Computed properties of Ba3Zr2S6Te (Imm2)

The starting structure is that of Ba3Zr2S7 (I4/mmm), with 1/7 of the S replaced by Te in one ordered arrangement.

PBE: plane-wave DFT (Quantum ESPRESSO), gave the structure
MACE-MPA-0: machine-learned potential, relaxed for itself

Computing times, on virtual CPUs of a shared server
Method | k-points | One run
PBE (Quantum ESPRESSO) | 7×7×7 | 4.3 min on 16 CPUs
MACE-MPA-0 | n/a | under 1 s on 1 CPU
One run is the wall time to compute the 12-atom cell from scratch, at fixed geometry with those k-points, plus any analysis of its bands, orbitals and charges, which differs between methods.

A machine-learned potential finds that this structure, once disturbed, distorts and gains at least 19 meV per atom. Spin-orbit coupling is left out of the properties listed below, though the crystal holds Te. The formation energy's elemental references include the S8 molecule.

Band gap (eV): PBE gives 0.31
Formation energy (eV/atom): PBE gives −1.737, MACE-MPA-0 gives −1.706
Volume per atom (Å³): PBE gives 28.89, MACE-MPA-0 gives 28.89

In PBE the gap is indirect; the valence edge is mainly S p and Te p; the conduction edge is mainly Zr d.

At 0 K, MACE-MPA-0 finds it unstable, with imaginary vibration at the zone centre (down to 71i cm⁻¹).

Orthorhombic, Imm2 (No. 44), with a = 5.009 Å, b = 5.307 Å, c = 26.083 Å
S 2b (1/2, 0, 0.3923), 2a (0, 0, 0.5018), 2a (0, 0, 0.6966), 2b (0, 1/2, 0.0984), 2b (1/2, 0, 0.0989), 2a (0, 0, 0.2972)
Zr 2a (0, 0, 0.5976), 2a (0, 0, 0.3905)
Te 2b (0, 1/2, 0.4188)
Ba 2a (0, 0, 0.8146), 2a (0, 0, 0.1790), 2a (0, 0, 0.0144)